Relaxed structures: RuWO5

In RuWO5, one W atom in 4 was replaced by Nb or Ta. All runs used one cell of 28 atoms, in which the atoms and the lattice relaxed.

Nb substituting for W in RuWO5 (Pmma), 1 in 4, relaxed in r2SCAN (VASP):
{"group": "Fmm2", "cell": {"a": 7.476, "b": 13.868, "c": 12.443}, "sites": [["Nb", "4a", 0, 0, 0.5165], ["O", "4a", 0, 0, 0.1833], ["O", "4a", 0, 0, 0.6798], ["O", "8b", 0.25, 0.25, 0.4742], ["O", "8c", 0, 0.0985, 0.9133], ["O", "8c", 0, 0.103, 0.4135], ["O", "8c", 0, 0.1476, 0.0907], ["O", "8c", 0, 0.1617, 0.5944], ["O", "8c", 0, 0.249, 0.8237], ["O", "8d", 0.2459, 0, 0.032], ["O", "16e", 0.2495, 0.1253, 0.2524], ["Ru", "8c", 0, 0.1244, 0.7519], ["Ru", "8c", 0, 0.1259, 0.253], ["W", "4a", 0, 0, 0.0231], ["W", "8c", 0, 0.2478, 0.9843]]}

Nb substituting for W in RuWO5 (Pmma), 1 in 4, relaxed in PBE (VASP):
{"group": "Fmm2", "cell": {"a": 7.523, "b": 14.087, "c": 12.471}, "sites": [["Nb", "4a", 0, 0, 0.5127], ["O", "4a", 0, 0, 0.185], ["O", "4a", 0, 0, 0.6781], ["O", "8b", 0.25, 0.25, 0.4748], ["O", "8c", 0, 0.0984, 0.9129], ["O", "8c", 0, 0.1032, 0.4144], ["O", "8c", 0, 0.1444, 0.0907], ["O", "8c", 0, 0.169, 0.597], ["O", "8c", 0, 0.2488, 0.8227], ["O", "8d", 0.2463, 0, 0.03], ["O", "16e", 0.2494, 0.1251, 0.2523], ["Ru", "8c", 0, 0.1247, 0.7512], ["Ru", "8c", 0, 0.126, 0.2534], ["W", "4a", 0, 0, 0.0239], ["W", "8c", 0, 0.2449, 0.9855]]}

Ta substituting for W in RuWO5 (Pmma), 1 in 4, relaxed in r2SCAN (VASP):
{"group": "Fmm2", "cell": {"a": 7.481, "b": 13.813, "c": 12.472}, "sites": [["O", "4a", 0, 0, 0.1814], ["O", "4a", 0, 0, 0.6824], ["O", "8b", 0.25, 0.25, 0.4749], ["O", "8c", 0, 0.099, 0.9135], ["O", "8c", 0, 0.103, 0.4129], ["O", "8c", 0, 0.1511, 0.0909], ["O", "8c", 0, 0.1551, 0.5926], ["O", "8c", 0, 0.2495, 0.8241], ["O", "8d", 0.2452, 0, 0.0321], ["O", "16e", 0.2494, 0.1255, 0.2524], ["Ru", "8c", 0, 0.1246, 0.7527], ["Ru", "8c", 0, 0.1258, 0.2524], ["Ta", "4a", 0, 0, 0.5204], ["W", "4a", 0, 0, 0.0214], ["W", "8c", 0, 0.2495, 0.4834]]}

Ta substituting for W in RuWO5 (Pmma), 1 in 4, relaxed in PBE (VASP):
{"group": "Fmm2", "cell": {"a": 7.533, "b": 13.937, "c": 12.538}, "sites": [["O", "4a", 0, 0, 0.1818], ["O", "4a", 0, 0, 0.6822], ["O", "8b", 0.25, 0.25, 0.4759], ["O", "8c", 0, 0.0992, 0.9135], ["O", "8c", 0, 0.1032, 0.4131], ["O", "8c", 0, 0.1504, 0.0909], ["O", "8c", 0, 0.1559, 0.5929], ["O", "8c", 0, 0.2495, 0.8238], ["O", "8d", 0.2454, 0, 0.0307], ["O", "16e", 0.2495, 0.1254, 0.2524], ["Ru", "8c", 0, 0.1246, 0.7526], ["Ru", "8c", 0, 0.1258, 0.2524], ["Ta", "4a", 0, 0, 0.5196], ["W", "4a", 0, 0, 0.0215], ["W", "8c", 0, 0.25, 0.4838]]}
